Relaxed structures: NaCaAs

In NaCaAs, every As atom was replaced by P, Sb or Bi. Each began in the structure of NaCaAs, and the atoms and the lattice relaxed within its symmetry.

NaCaAs (F-43m), relaxed in r2SCAN (VASP):
{"group": "F-43m", "cell": {"a": 6.922}, "sites": [["As", "4c", 0.25, 0.25, 0.25], ["Ca", "4b", 0, 0, 0.5], ["Na", "4a", 0, 0, 0]]}

NaCaAs (F-43m), relaxed in MS0 (VASP):
{"group": "F-43m", "cell": {"a": 6.928}, "sites": [["As", "4c", 0.25, 0.25, 0.25], ["Ca", "4b", 0, 0, 0.5], ["Na", "4a", 0, 0, 0]]}

NaCaAs (F-43m), relaxed in SCAN (GPAW):
{"group": "F-43m", "cell": {"a": 6.914}, "sites": [["As", "4c", 0.25, 0.25, 0.25], ["Ca", "4b", 0, 0, 0.5], ["Na", "4a", 0, 0, 0]]}

NaCaP (F-43m), relaxed in MS0 (VASP):
{"group": "F-43m", "cell": {"a": 6.767}, "sites": [["Ca", "4b", 0, 0, 0.5], ["Na", "4a", 0, 0, 0], ["P", "4c", 0.25, 0.25, 0.25]]}

NaCaP (F-43m), relaxed in SCAN (GPAW):
{"group": "F-43m", "cell": {"a": 6.752}, "sites": [["Ca", "4b", 0, 0, 0.5], ["Na", "4a", 0, 0, 0], ["P", "4c", 0.25, 0.25, 0.25]]}

NaCaSb (F-43m), relaxed in r2SCAN (VASP):
{"group": "F-43m", "cell": {"a": 7.366}, "sites": [["Ca", "4b", 0, 0, 0.5], ["Na", "4a", 0, 0, 0], ["Sb", "4c", 0.25, 0.25, 0.25]]}

NaCaSb (F-43m), relaxed in MS0 (VASP):
{"group": "F-43m", "cell": {"a": 7.41}, "sites": [["Ca", "4b", 0, 0, 0.5], ["Na", "4a", 0, 0, 0], ["Sb", "4c", 0.25, 0.25, 0.25]]}

NaCaSb (F-43m), relaxed in SCAN (GPAW):
{"group": "F-43m", "cell": {"a": 7.343}, "sites": [["Ca", "4b", 0, 0, 0.5], ["Na", "4a", 0, 0, 0], ["Sb", "4c", 0.25, 0.25, 0.25]]}

NaCaBi (F-43m), relaxed in PBEsol (VASP):
{"group": "F-43m", "cell": {"a": 7.431}, "sites": [["Bi", "4c", 0.25, 0.25, 0.25], ["Ca", "4b", 0, 0, 0.5], ["Na", "4a", 0, 0, 0]]}

NaCaBi (F-43m), relaxed in LDA (ABINIT):
{"group": "F-43m", "cell": {"a": 7.312}, "sites": [["Bi", "4c", 0.25, 0.25, 0.25], ["Ca", "4b", 0, 0, 0.5], ["Na", "4a", 0, 0, 0]]}

NaCaBi (F-43m), relaxed in MS0 (VASP):
{"group": "F-43m", "cell": {"a": 7.516}, "sites": [["Bi", "4c", 0.25, 0.25, 0.25], ["Ca", "4b", 0, 0, 0.5], ["Na", "4a", 0, 0, 0]]}

NaCaBi (F-43m), relaxed in SCAN (GPAW):
{"group": "F-43m", "cell": {"a": 7.474}, "sites": [["Bi", "4c", 0.25, 0.25, 0.25], ["Ca", "4b", 0, 0, 0.5], ["Na", "4a", 0, 0, 0]]}

NaCaSb (F-43m), held on the lattice of NaCaAs, relaxed in r2SCAN (VASP):
{"group": "F-43m", "cell": {"a": 6.922}, "sites": [["Ca", "4b", 0, 0, 0.5], ["Na", "4a", 0, 0, 0], ["Sb", "4c", 0.25, 0.25, 0.25]]}

NaCaSb (F-43m), held on the lattice of NaCaAs, relaxed in PBEsol (VASP):
{"group": "F-43m", "cell": {"a": 6.88}, "sites": [["Ca", "4b", 0, 0, 0.5], ["Na", "4a", 0, 0, 0], ["Sb", "4c", 0.25, 0.25, 0.25]]}

NaCaSb (F-43m), held on the lattice of NaCaAs, relaxed in LDA (ABINIT):
{"group": "F-43m", "cell": {"a": 6.771}, "sites": [["Ca", "4b", 0, 0, 0.5], ["Na", "4a", 0, 0, 0], ["Sb", "4c", 0.25, 0.25, 0.25]]}

NaCaSb (F-43m), held on the lattice of NaCaAs, relaxed in MS0 (VASP):
{"group": "F-43m", "cell": {"a": 6.928}, "sites": [["Ca", "4b", 0, 0, 0.5], ["Na", "4a", 0, 0, 0], ["Sb", "4c", 0.25, 0.25, 0.25]]}

NaCaSb (F-43m), held on the lattice of NaCaAs, relaxed in SCAN (GPAW):
{"group": "F-43m", "cell": {"a": 6.914}, "sites": [["Ca", "4b", 0, 0, 0.5], ["Na", "4a", 0, 0, 0], ["Sb", "4c", 0.25, 0.25, 0.25]]}
